Relaxed structures: Zn2Ge2P2SbAs

Biaxial strain was applied to Zn2Ge2P2SbAs in the (001) plane. Positive strain is tensile. Indices refer to the conventional cell of the ordered crystal (P1). The atoms and the rest of the lattice relaxed, so that the only stress is the imposed one.

Zn2Ge2P2SbAs (P1), relaxed in r2SCAN+D3(BJ)-ATM (our DFT code):
8
Lattice="-0.0021 5.6623 0.0008 5.645 0.0001 0.0013 -2.7958 -2.7673 -5.5575" pbc="T T T"
Sb -0.668 -2.019 -4.167
P 2.184 0.811 -4.167
Zn 3.415 -0.549 -2.71
Ge 0.894 2.148 -2.742
As -0.636 0.782 -1.391
P 2.187 3.571 -1.388
Zn 0.69 4.827 -0.064
Ge 3.644 2.294 -0.036

Zn2Ge2P2SbAs (P1), relaxed in LDA (SIESTA):
8
Lattice="-0.0019 5.635 0.0083 5.6179 0.0003 0.0021 -2.7832 -2.7614 -5.5569" pbc="T T T"
Sb -0.691 -2.012 -4.166
P 2.199 0.804 -4.163
Zn 3.389 -0.547 -2.704
Ge 0.89 2.138 -2.741
As -0.633 0.75 -1.39
P 2.176 3.575 -1.381
Zn 0.693 4.796 -0.061
Ge 3.63 2.282 -0.029

Zn2Ge2P2SbAs (P1), +0.8% biaxial strain in the (001) plane, relaxed in HSE06 (our DFT code):
8
Lattice="-0.0021 5.759 -0.0045 5.7362 0.0001 0.0001 -2.8397 -2.8093 -5.5409" pbc="T T T"
Sb -0.653 -2.049 -4.155
P 2.197 0.829 -4.159
Zn 3.474 -0.558 -2.708
Ge 0.904 2.188 -2.737
As -0.644 0.821 -1.387
P 2.224 3.609 -1.389
Zn 0.702 4.913 -0.064
Ge 3.699 2.331 -0.04

Zn2Ge2P2SbAs (P1), +0.8% biaxial strain in the (001) plane, relaxed in PBEsol (our DFT code):
8
Lattice="-0.0022 5.7054 0.0005 5.6896 0 0.0004 -2.8169 -2.7879 -5.5204" pbc="T T T"
Sb -0.681 -2.031 -4.139
P 2.211 0.82 -4.141
Zn 3.435 -0.55 -2.691
Ge 0.901 2.166 -2.726
As -0.639 0.778 -1.382
P 2.206 3.605 -1.379
Zn 0.698 4.858 -0.065
Ge 3.675 2.311 -0.036

Zn2Ge2P2SbAs (P1), +0.8% biaxial strain in the (001) plane, relaxed in r2SCAN (our DFT code):
8
Lattice="-0.0022 5.731 0.001 5.7138 0 0.0016 -2.8301 -2.8009 -5.5395" pbc="T T T"
Sb -0.67 -2.044 -4.153
P 2.205 0.821 -4.154
Zn 3.457 -0.556 -2.704
Ge 0.903 2.175 -2.733
As -0.644 0.797 -1.386
P 2.213 3.609 -1.383
Zn 0.7 4.886 -0.06
Ge 3.688 2.321 -0.036

Zn2Ge2P2SbAs (P1), +0.8% biaxial strain in the (001) plane, relaxed in r2SCAN+D3(BJ)-ATM (our DFT code):
8
Lattice="-0.0021 5.7076 0.0013 5.6898 0.0001 0.0017 -2.8183 -2.7898 -5.5165" pbc="T T T"
Sb -0.669 -2.036 -4.136
P 2.198 0.818 -4.136
Zn 3.442 -0.554 -2.691
Ge 0.9 2.165 -2.721
As -0.642 0.792 -1.38
P 2.204 3.596 -1.377
Zn 0.696 4.866 -0.062
Ge 3.673 2.312 -0.035

Zn2Ge2P2SbAs (P1), +0.8% biaxial strain in the (001) plane, relaxed in LDA (SIESTA):
8
Lattice="-0.002 5.6798 0.0084 5.6625 0.0002 0.0026 -2.8057 -2.7832 -5.513" pbc="T T T"
Sb -0.693 -2.029 -4.133
P 2.213 0.81 -4.129
Zn 3.418 -0.552 -2.683
Ge 0.896 2.155 -2.719
As -0.639 0.759 -1.378
P 2.193 3.602 -1.369
Zn 0.698 4.836 -0.059
Ge 3.658 2.301 -0.029

Zn2Ge2P2SbAs (P1), +1.6% biaxial strain in the (001) plane, relaxed in HSE06 (our DFT code):
8
Lattice="-0.0021 5.8047 -0.0042 5.7817 0.0001 0.0004 -2.8626 -2.8321 -5.4996" pbc="T T T"
Sb -0.653 -2.066 -4.124
P 2.21 0.836 -4.127
Zn 3.502 -0.564 -2.689
Ge 0.911 2.205 -2.716
As -0.65 0.831 -1.376
P 2.241 3.634 -1.379
Zn 0.709 4.952 -0.062
Ge 3.728 2.349 -0.04

Zn2Ge2P2SbAs (P1), +1.6% biaxial strain in the (001) plane, relaxed in PBEsol (our DFT code):
8
Lattice="-0.0022 5.7507 0.0009 5.7347 0 0.0008 -2.8397 -2.8104 -5.4769" pbc="T T T"
Sb -0.681 -2.048 -4.106
P 2.224 0.826 -4.108
Zn 3.463 -0.556 -2.671
Ge 0.908 2.183 -2.704
As -0.645 0.787 -1.371
P 2.223 3.631 -1.368
Zn 0.704 4.897 -0.063
Ge 3.703 2.33 -0.036

Zn2Ge2P2SbAs (P1), +1.6% biaxial strain in the (001) plane, relaxed in r2SCAN (our DFT code):
8
Lattice="-0.0023 5.7765 0.0012 5.7591 0 0.002 -2.8528 -2.8234 -5.4984" pbc="T T T"
Sb -0.67 -2.06 -4.122
P 2.218 0.827 -4.122
Zn 3.485 -0.562 -2.685
Ge 0.91 2.192 -2.712
As -0.65 0.807 -1.375
P 2.23 3.635 -1.373
Zn 0.706 4.925 -0.058
Ge 3.716 2.34 -0.036

Zn2Ge2P2SbAs (P1), +1.6% biaxial strain in the (001) plane, relaxed in r2SCAN+D3(BJ)-ATM (our DFT code):
8
Lattice="-0.0021 5.7529 0.0017 5.7349 0.0001 0.002 -2.841 -2.8123 -5.4747" pbc="T T T"
Sb -0.67 -2.052 -4.104
P 2.211 0.824 -4.104
Zn 3.47 -0.56 -2.672
Ge 0.906 2.182 -2.7
As -0.648 0.802 -1.369
P 2.221 3.621 -1.366
Zn 0.702 4.906 -0.059
Ge 3.701 2.33 -0.035

Zn2Ge2P2SbAs (P1), +1.6% biaxial strain in the (001) plane, relaxed in LDA (SIESTA):
8
Lattice="-0.002 5.7249 0.0088 5.7075 0.0002 0.0031 -2.8285 -2.8055 -5.4681" pbc="T T T"
Sb -0.694 -2.045 -4.099
P 2.227 0.816 -4.095
Zn 3.445 -0.558 -2.661
Ge 0.903 2.171 -2.696
As -0.645 0.768 -1.367
P 2.209 3.628 -1.358
Zn 0.704 4.875 -0.058
Ge 3.686 2.319 -0.028

Zn2Ge2P2SbAs (P1), +2.4% biaxial strain in the (001) plane, relaxed in HSE06 (our DFT code):
8
Lattice="-0.0022 5.8504 -0.0039 5.8272 0.0001 0.0007 -2.8854 -2.8547 -5.4577" pbc="T T T"
Sb -0.653 -2.083 -4.092
P 2.222 0.842 -4.096
Zn 3.53 -0.569 -2.67
Ge 0.918 2.222 -2.694
As -0.656 0.842 -1.365
P 2.259 3.659 -1.368
Zn 0.715 4.992 -0.059
Ge 3.757 2.368 -0.04

Zn2Ge2P2SbAs (P1), +2.4% biaxial strain in the (001) plane, relaxed in PBEsol (our DFT code):
8
Lattice="-0.0022 5.796 0.0012 5.7799 0 0.0013 -2.8624 -2.8329 -5.4326" pbc="T T T"
Sb -0.682 -2.065 -4.073
P 2.238 0.832 -4.074
Ge 0.914 2.2 -2.681
Zn 3.49 -0.561 -2.65
As -0.651 0.797 -1.359
P 2.24 3.656 -1.357
Zn 0.71 4.936 -0.06
Ge 3.732 2.348 -0.035

Zn2Ge2P2SbAs (P1), +2.4% biaxial strain in the (001) plane, relaxed in r2SCAN (our DFT code):
8
Lattice="-0.0023 5.822 0.0014 5.8045 0 0.0023 -2.8755 -2.8458 -5.4566" pbc="T T T"
Sb -0.671 -2.077 -4.091
P 2.232 0.834 -4.091
Zn 3.512 -0.567 -2.666
Ge 0.916 2.209 -2.691
As -0.656 0.818 -1.364
P 2.247 3.66 -1.362
Zn 0.712 4.964 -0.056
Ge 3.745 2.358 -0.036

Zn2Ge2P2SbAs (P1), +2.4% biaxial strain in the (001) plane, relaxed in r2SCAN+D3(BJ)-ATM (our DFT code):
8
Lattice="-0.0022 5.7982 0.0019 5.7801 0.0001 0.0024 -2.8636 -2.8347 -5.4322" pbc="T T T"
Sb -0.67 -2.069 -4.072
P 2.225 0.83 -4.072
Zn 3.497 -0.565 -2.652
Ge 0.913 2.199 -2.678
As -0.653 0.812 -1.358
P 2.238 3.646 -1.356
Zn 0.709 4.945 -0.057
Ge 3.73 2.349 -0.035

Zn2Ge2P2SbAs (P1), +2.4% biaxial strain in the (001) plane, relaxed in LDA (SIESTA):
8
Lattice="-0.002 5.77 0.0089 5.7524 0.0002 0.0037 -2.8512 -2.8275 -5.4222" pbc="T T T"
Sb -0.695 -2.061 -4.064
P 2.242 0.823 -4.06
Ge 0.909 2.188 -2.672
Zn 3.472 -0.563 -2.639
As -0.651 0.777 -1.355
P 2.226 3.653 -1.346
Zn 0.71 4.915 -0.057
Ge 3.715 2.337 -0.028

Zn2Ge2P2SbAs (P1), +2.4% biaxial strain in the (001) plane, other dimensions held, relaxed in HSE06 (our DFT code):
8
Lattice="-0.0022 5.8504 -0.0051 5.8272 0.0001 -0.0003 -2.8844 -2.8535 -5.5815" pbc="T T T"
Sb -0.652 -2.082 -4.186
P 2.222 0.843 -4.19
Ge 0.918 2.224 -2.757
Zn 3.531 -0.569 -2.735
As -0.655 0.843 -1.397
P 2.259 3.66 -1.401
Zn 0.716 4.991 -0.058
Ge 3.756 2.367 -0.042

Zn2Ge2P2SbAs (P1), +2.4% biaxial strain in the (001) plane, other dimensions held, relaxed in PBEsol (our DFT code):
8
Lattice="-0.0022 5.796 0 5.7799 0 0 -2.8612 -2.8317 -5.5632" pbc="T T T"
Sb -0.681 -2.064 -4.171
P 2.239 0.832 -4.173
Zn 3.492 -0.562 -2.718
Ge 0.915 2.202 -2.747
As -0.65 0.797 -1.392
P 2.24 3.659 -1.391
Zn 0.71 4.936 -0.06
Ge 3.731 2.348 -0.037

Zn2Ge2P2SbAs (P1), +2.4% biaxial strain in the (001) plane, other dimensions held, relaxed in r2SCAN (our DFT code):
8
Lattice="-0.0023 5.822 0.0006 5.8045 0 0.0013 -2.8746 -2.845 -5.5802" pbc="T T T"
Sb -0.67 -2.076 -4.184
P 2.232 0.834 -4.184
Ge 0.916 2.21 -2.753
Zn 3.513 -0.567 -2.73
As -0.655 0.817 -1.396
P 2.247 3.661 -1.394
Zn 0.713 4.964 -0.055
Ge 3.744 2.358 -0.037

Zn2Ge2P2SbAs (P1), +2.4% biaxial strain in the (001) plane, other dimensions held, relaxed in r2SCAN+D3(BJ)-ATM (our DFT code):
8
Lattice="-0.0022 5.7982 0.0009 5.7801 0.0001 0.0014 -2.8627 -2.8337 -5.5575" pbc="T T T"
Sb -0.67 -2.068 -4.167
P 2.225 0.83 -4.167
Zn 3.499 -0.565 -2.717
Ge 0.913 2.201 -2.741
As -0.653 0.812 -1.39
P 2.238 3.648 -1.388
Zn 0.709 4.944 -0.056
Ge 3.729 2.348 -0.037

Zn2Ge2P2SbAs (P1), +2.4% biaxial strain in the (001) plane, other dimensions held, relaxed in LDA (SIESTA):
8
Lattice="-0.002 5.77 0.0085 5.7524 0.0002 0.0021 -2.8497 -2.8272 -5.5572" pbc="T T T"
Sb -0.695 -2.061 -4.167
P 2.244 0.822 -4.162
Zn 3.474 -0.564 -2.71
Ge 0.909 2.19 -2.739
As -0.65 0.775 -1.389
P 2.226 3.658 -1.381
Zn 0.71 4.914 -0.055
Ge 3.714 2.336 -0.03
